TiMoMn4 (F-43m)

The starting structure is a calculated one from the Alexandria database (agm001186274).

r2SCAN: meta-GGA DFT (VASP), gave the structure
PBEsol: plane-wave DFT (GPAW), relaxed for itself
MACE-MPA-0: machine-learned potential, relaxed for itself
vdW-DF-cx: plane-wave DFT (VASP), at the r2SCAN geometry

Computing times, on virtual CPUs of a shared Intel Xeon server
Method | k-points | One run
r2SCAN (VASP) | 10×10×10 | not given
r2SCAN (GPAW) | 10×10×10 | 4.6 min on 4 CPUs
PBEsol (GPAW) | 10×10×10 | 2 min on 2 CPUs
vdW-DF-cx (VASP) | 10×10×10 | not given
v2-sregTM (VASP) | 10×10×10 | not given
LAK (VASP) | 10×10×10 | not given
MACE-MPA-0 | n/a | under 1 s on 1 CPU
One run is the wall time to compute the 6-atom cell from scratch, at fixed geometry with those k-points, plus any analysis of its bands, orbitals and charges, which differs between methods.

The properties listed below are for a state with no moment on Mn. The formation energy's elemental references include antiferromagnetic fcc Mn. The density of states is a broadened average over interpolated bands, and can be 20% or more from the value at the Fermi level itself. A review of the runs doubts the density of states, as the average over energy may be far from the value at the Fermi level itself, and can even change the other way.

{"space_group": "F-43m (No. 216)", "abc_angstrom": [6.65, 6.65, 6.65], "angles": [90, 90, 90], "sites": [["Ti", "4a", 0, 0, 0], ["Mn", "16e", 0.1262, 0.1262, 0.6262], ["Mo", "4c", 0.25, 0.25, 0.25]]}

Property | Method and value
Formation energy (eV/atom) | r2SCAN gives 0.156, PBEsol gives −0.192, MACE-MPA-0 gives −0.198
Volume per atom (Å³) | r2SCAN gives 12.26, PBEsol gives 12.13, MACE-MPA-0 gives 12.64
Bulk modulus (GPa) | MACE-MPA-0 gives 190
Density of states at E_F (states/eV per atom) | r2SCAN gives 1.46, PBEsol gives 1.60, vdW-DF-cx gives 1.63

It has no band gap in r2SCAN, and the states at the Fermi level are mainly Mn d.

At 0 K, MACE-MPA-0 finds no imaginary vibration in a supercell of 48 atoms. In r2SCAN it is unstable against its elements.